Computed properties of Mg2LaCu2 (I4/mmm)

Mg2LaCu2 was derived from Mg2LaPt2 (I4/mmm) by replacing Pt by Cu.

r2SCAN: meta-GGA DFT, gave the structure
HSE06: hybrid DFT, relaxed for itself

Computing times, on virtual CPUs of a shared Intel Xeon server
Method | k-points | One run
r2SCAN | 10×10×10 | 92 s on 1 CPU
r2SCAN+SOC | 10×10×10 | 3.5 min on 1 CPU
HSE06 | 8×8×8 | 98 s on 6 CPUs
HSE03 | 8×8×8 | 82 s on 6 CPUs
One run is the wall time to compute the 5-atom cell from scratch, at fixed geometry with those k-points, plus any analysis of its bands, orbitals and charges, which differs between methods.

The plasma energy is the unscreened one, from the bands' slopes on the Fermi surface, which was sampled on a fine grid of its own, and not on the k-mesh. It is not the plasmon's energy, which is shifted by transitions between bands. Among metals that have been measured, Drude fits to optical data mostly come within 10% of such values for simple and noble metals. They are up to about 40% lower for transition metals and their compounds, and lower still for strongly correlated ones. The mean over directions is a root mean square. The resistivity is only the part that phonons cause in a perfect, ordered crystal, by the Boltzmann equation with harmonic phonons and no thermal expansion. In tests, half of 74 compounds measured 1.1 to 2 times r2SCAN's value, or 1.2 to 2.1 times PBEsol's, in part from their defects. A quarter measured more, carbides often several times as much, and a few about a third less than was computed. The mean over directions is the inverse of the mean conductivity, and is near a polycrystal's value. HSE06 tends to make a metal's bands too wide and its moments too large, so a GGA is often nearer to measurement.

The crystal is tetragonal (I4/mmm). Its primitive cell in fractional coordinates:
a, b, c = 4.148, 4.148, 6.79 Å; α, β, γ = 107.79°, 72.21°, 90°
Mg 0.75 0.75 0.5
Mg 0.25 0.25 0.5
La 0 0 0
Cu 0.3985 0.6015 0.2029
Cu 0.6015 0.3985 0.7971

Property | r2SCAN | HSE06
Formation energy (eV/atom) | −0.134 | −0.152
Volume per atom (Å³) | 21.08 | 21.59
Resistivity from phonons at 300 K (mean over directions), in μΩ cm | 17.2 | n/a
Drude plasma energy (mean over directions), in eV | 5.39 | n/a

It has no band gap in r2SCAN. It has none in HSE06 or HSE03 either.

At 0 K, r2SCAN finds no imaginary vibration in a supercell of 135 atoms.